Tetragonal NbPt from first principles

NbPt was built from WPt (P4/nmm) by replacing W by Nb.

Structure relaxed by r2SCAN in our DFT code. Relaxed separately: the hybrid HSE06 (our DFT code).

Computing times, on virtual CPUs of a shared AMD EPYC server
Method | k-points | One run
r2SCAN (our DFT code) | 13×13×5 | 27 s on 1 CPU
MS-PBEl (VASP) | 13×13×5 | not given
rSCAN (GPAW) | 13×13×5 | not given
HSE06 (our DFT code) | 11×11×4 | 51 s on 4 CPUs
HSEsol (our DFT code) | 11×11×4 | 32 s on 4 CPUs
PBEsol+DMFT (w2dynamics) | 20×20×6 | not given
One run is the wall time to compute the 4-atom cell from scratch, at fixed geometry with those k-points, plus any analysis of its bands, orbitals and charges, which differs between methods. DMFT's k-points and times are for primitive cells, which can have fewer atoms, and one run covers its bands and all the iterations of its loop.

The plasma energy is the unscreened one, from the bands' slopes on the Fermi surface, which was sampled on a fine grid of its own, and not on the k-mesh. It is not the plasmon's energy, which is shifted by transitions between bands. Among metals that have been measured, Drude fits to optical data mostly come within 10% of such values for simple and noble metals. They are up to about 40% lower for transition metals and their compounds, and lower still for strongly correlated ones. The mean over directions is a root mean square. Spin-orbit coupling can matter with Pt: in tests on metals with 5d elements, it lowered the plasma energy by 5% typically and 17% at most. The resistivity is only the part that phonons cause in a perfect, ordered crystal, by the Boltzmann equation with harmonic phonons and no thermal expansion. In tests, half of 74 compounds measured 1.1 to 2 times r2SCAN's value, or 1.2 to 2.1 times PBEsol's, in part from their defects. A quarter measured more, carbides often several times as much, and a few about a third less than was computed. Spin-orbit coupling is left out, and can matter with Pt: in tests with Ta, W, Re, Ir and Pt, leaving it out put the resistivity 4 to 36% low. The mean over directions is the inverse of the mean conductivity, and is near a polycrystal's value. HSE06 tends to make a metal's bands too wide and its moments too large, so a GGA is often nearer to measurement.

The crystal is tetragonal (P4/nmm). Its primitive cell in extended XYZ format, in Å:
4
Lattice="2.8107 0 0 0 2.8107 0 0 0 8.3779" pbc="T T T"
Nb 1.405 0 1.147
Nb 0 1.405 7.231
Pt 1.405 0 5.241
Pt 0 1.405 3.137

At 0 K, r2SCAN finds no imaginary vibration in a supercell of 200 atoms.

Property | Method and value
Formation energy (eV/atom) | r2SCAN gives −0.463, HSE06 gives −0.520
Volume per atom (Å³) | r2SCAN gives 16.55, HSE06 gives 16.34
Resistivity from phonons at 300 K (mean over directions), in μΩ cm | r2SCAN gives 15.2
Drude plasma energy (mean over directions), in eV | r2SCAN gives 5.66

It has no band gap in r2SCAN, and the states at the Fermi level are mainly Nb d and Pt d. It has none in HSE06 or HSEsol either. Dynamical mean-field theory (PBEsol+DMFT in w2dynamics; U = 3 eV and J = 0.48 eV on Nb d) describes the paramagnet at 600 K. Such results depend on U and J. The paramagnet is a Fermi liquid. It has a mass enhancement of 1.1 and no large unscreened d moment.